Relaxed structures: TaWS4

One point defect at a time was put into TaWS4: S vacancy (next to 3 Ta); F interstitial. The perfect cell has 24 atoms. Its lattice was held, and the atoms relaxed.

A neutral F interstitial in TaWS4 (P-6m2), 24-atom cell, relaxed in PBE+D3(BJ) (GPAW):
25
Lattice="6.4563 0 0 -3.2282 5.5913 0 0 0 12.0292" pbc="T T T"
S -0.066 1.85 1.483
S 3.165 1.85 1.483
S -1.679 4.62 1.458
S 1.55 4.649 1.491
S 0.511 0.142 4.143
S 2.588 0.142 4.143
S 4.778 2.847 4.383
S 1.55 3.028 4.451
F 4.778 0.486 5.235
Ta 0.001 1.864 5.953
Ta 3.098 1.864 5.953
Ta -1.679 4.567 6.093
Ta 1.55 4.408 6.376
S 4.778 2.643 7.578
S -0.11 5.549 7.652
S 3.209 5.549 7.652
S 1.55 2.566 7.765
S -0.063 1.841 10.421
S 3.162 1.841 10.421
S -1.679 4.637 10.413
S 1.55 4.644 10.426
W 1.55 2.779 11.968
W 4.778 2.769 11.956
W -0.066 5.572 11.965
W 3.165 5.572 11.965
